Crystal record: Ti2Co3Ag2 (R3m)

This crystal was derived from Ti2Co3Al2 (R3m; itself made from Al by substitution) by replacing Al by Ag.

Method
The DFT code relaxed the cell in r2SCAN, with the DFT code's soft PAW datasets, plane waves to 500 eV, Gaussian smearing of 0.1 eV. A copy was also relaxed with PBEsol and the machine-learned potential SevenNet-l3i5.

Computing times, on virtual CPUs of a shared AMD EPYC server
Method | k-points | One run
r2SCAN | 15×15×15 | 4.1 min on 6 CPUs
PBEsol | 15×15×15 | 2.4 min on 8 CPUs
r2SCAN (second run) | 15×15×15 | 5.7 min on 2 CPUs
SevenNet-l3i5 | n/a | under 1 s on 1 CPU
PBEsol+DMFT (w2dynamics) | 14×14×14 | not given
One run is the wall time to compute the 7-atom cell from scratch, at fixed geometry with those k-points, plus any analysis of its bands, orbitals and charges, which differs between methods. DMFT's k-points and times are for primitive cells, which can have fewer atoms, and one run covers its bands and all the iterations of its loop.

A machine-learned potential finds that this structure, once disturbed, distorts and gains at least 134 meV per atom. r2SCAN tends to overstate a metal's moments. The density of states is a broadened average over interpolated bands, and can be 20% or more from the value at the Fermi level itself. The spins were started parallel, and another order may lie lower.

Structure
{"space_group": "R3m (No. 160, hexagonal axes)", "abc_angstrom": [2.775, 2.775, 45.577], "angles": [90, 90, 120], "sites": [["Ag", "3a", 0, 0, 0.1425], ["Ag", "3a", 0, 0, 0.5745], ["Ti", "3a", 0, 0, 0.0003], ["Ti", "3a", 0, 0, 0.4219], ["Co", "3a", 0, 0, 0.711], ["Co", "3a", 0, 0, 0.8589], ["Co", "3a", 0, 0, 0.291]]}

Properties
Property | r2SCAN | PBEsol | SevenNet-l3i5
Formation energy (eV/atom) | 0.221 | 0.180 | 0.118
Spin moment per atom (μB) | 0.71 | 0.33 | n/a
Volume per atom (Å³) | 14.48 | 13.80 | 14.63
Bulk modulus (GPa) | n/a | n/a | 111
Density of states at E_F (states/eV per atom) | 0.68 | 1.17 | n/a

It has no band gap in r2SCAN, and the states at the Fermi level are mainly Co d and Ti d. Dynamical mean-field theory (PBEsol+DMFT in w2dynamics; U = 7.3 eV and J = 0.88 eV on Co d; U = 3.7 eV and J = 0.57 eV on Ti d) describes the paramagnet at 600 K. Such results depend on U and J. The paramagnet is a metal whose carriers scatter off the localised d electrons of Co, so no mass enhancement is given. It has unscreened d moments of up to 1.8 μB.

Stability
At 0 K, SevenNet-l3i5 finds it unstable, with imaginary vibration in a supercell of 28 atoms (down to 70i cm⁻¹). In r2SCAN it is unstable against its elements.